Relaxed structures: Hf3ZrO8

One point defect at a time was put into Hf3ZrO8: O vacancy (site 5 of 6); Zr-on-Hf antisite (site 2 of 2). The perfect cell has 24 atoms. Its lattice was held, and the atoms relaxed.

A neutral O vacancy (site 5 of 6) in Hf3ZrO8 (Amm2), 24-atom cell, relaxed in PBE (Quantum ESPRESSO):
23
Lattice="0 7.1993 0 -7.2021 0 0 3.601 -3.5996 5.2589" pbc="T T T"
Zr -3.583 3.6 0.016
Zr -0.018 3.6 0.016
O -3.516 1.767 1.024
O -0.085 1.767 1.024
O -3.516 5.432 1.024
O -0.085 5.432 1.024
O -5.402 0 1.615
O -5.402 3.6 1.621
O -1.801 3.6 1.621
Hf -1.801 -1.743 2.593
Hf -1.801 1.743 2.593
Hf 1.801 -1.783 2.656
Hf 1.801 1.783 2.656
O -3.605 -1.797 3.636
O 0.004 -1.797 3.636
O -3.605 1.797 3.636
O 0.004 1.797 3.636
O -1.801 0 4.208
O 1.801 0 4.219
O -1.801 3.6 4.266
O 1.801 3.6 4.291
Hf -3.588 3.6 5.244
Hf -0.013 3.6 5.244

A neutral Zr-on-Hf antisite (site 2 of 2) in Hf3ZrO8 (Amm2), 24-atom cell, relaxed in PBE (Quantum ESPRESSO):
{"group": "Imm2", "cell": {"a": 7.199, "b": 7.202, "c": 10.518}, "sites": [["Hf", "2b", 0, 0.5, 0], ["Hf", "8e", 0.2499, 0.2499, 0.25], ["O", "4c", 0.2479, 0.5, 0.0969], ["O", "4c", 0.248, 0, 0.846], ["O", "4c", 0.2494, 0.5, 0.5979], ["O", "4c", 0.2498, 0, 0.3461], ["O", "4d", 0, 0.248, 0.654], ["O", "4d", 0, 0.2498, 0.1539], ["O", "4d", 0, 0.2505, 0.4022], ["O", "4d", 0, 0.252, 0.9031], ["Zr", "2a", 0, 0, 0.5005], ["Zr", "2a", 0, 0, 0.9995], ["Zr", "2b", 0, 0.5, 0.5]]}
